Crystal record: CdPtInPb (F-43m)

CdPtInPb was modelled from LiPtInPb (F-43m; itself made from LiPtIn2 by substitution) by replacing Li by Cd.

How was it computed?
Structure relaxed by PBEsol in the program Quantum ESPRESSO. Also run on that structure: PBE+SOC (VASP). Relaxed separately: the machine-learned potential PET-OMat-S.

Computing times, on virtual CPUs of a shared server
Method | k-points | One run
PBEsol (Quantum ESPRESSO) | 10×10×10 | 2.3 min on 2 CPUs
PBE+SOC (VASP) | 10×10×10 | not given
SCAN (VASP) | 10×10×10 | not given
PET-OMat-S | n/a | under 1 s on 1 CPU
One run is the wall time to compute the 4-atom cell from scratch, at fixed geometry with those k-points, plus any analysis of its bands, orbitals and charges, which differs between methods.

A machine-learned potential finds that this structure, once disturbed, distorts and gains at least 199 meV per atom. The density of states is a broadened average over interpolated bands, and can be 20% or more from the value at the Fermi level itself. The Fermi velocity is from interpolated bands, which at times puts it 10 to 20% too low.

Where are the atoms?
The crystal is cubic (F-43m). Its primitive cell in JSON:
{"lattice_angstrom": [[0.0, 3.4953, 3.4953], [3.4953, 0.0, 3.4953], [3.4953, 3.4953, 0.0]], "species": ["Cd", "In", "Pt", "Pb"], "fractional": [[0.0, 0.0, 0.0], [0.75, 0.75, 0.75], [0.5, 0.5, 0.5], [0.25, 0.25, 0.25]]}

What does the calculation predict?
Property | Method and value
Formation energy (eV/atom) | PBEsol gives 0.055, PET-OMat-S gives 0.009
Volume per atom (Å³) | PBEsol gives 21.35, PET-OMat-S gives 22.78
Density of states at E_F (states/eV per atom) | PBEsol gives 0.51, PBE+SOC gives 0.54
Mean Fermi velocity (10⁵ m/s) | PBEsol gives 9.5, PBE+SOC gives 8.3

It has no band gap in PBEsol.

What is known of its stability?
At 0 K, PET-OMat-S finds it unstable against strain. In PBEsol it is unstable against its elements.